Relaxed structures: Cd3HgSeSTe2

In Cd3HgSeSTe2, every Cd atom was replaced by Mg, Mn or Zn. Each began in the structure of Cd3HgSeSTe2, and the atoms and the lattice relaxed within its symmetry.

Cd3HgSeSTe2 (P3m1), relaxed in PBEsol (VASP):
{"group": "P3m1", "cell": {"a": 4.41, "c": 14.448}, "sites": [["Cd", "1a", 0, 0, 0.7347], ["Cd", "1c", "2/3", "1/3", 0.005], ["Cd", "1c", "2/3", "1/3", 0.5157], ["Hg", "1a", 0, 0, 0.2443], ["S", "1a", 0, 0, 0.5597], ["Se", "1a", 0, 0, 0.0606], ["Te", "1c", "2/3", "1/3", 0.3199], ["Te", "1c", "2/3", "1/3", 0.81]]}

Zn3HgSeSTe2 (P3m1), held on the lattice of Cd3HgSeSTe2, relaxed in PBEsol (VASP):
{"group": "P3m1", "cell": {"a": 4.41, "c": 14.452}, "sites": [["Hg", "1a", 0, 0, 0.2418], ["S", "1a", 0, 0, 0.5693], ["Se", "1a", 0, 0, 0.0514], ["Te", "1c", "2/3", "1/3", 0.33], ["Te", "1c", "2/3", "1/3", 0.8048], ["Zn", "1a", 0, 0, 0.7356], ["Zn", "1c", "2/3", "1/3", 0.5212], ["Zn", "1c", "2/3", "1/3", 0.996]]}
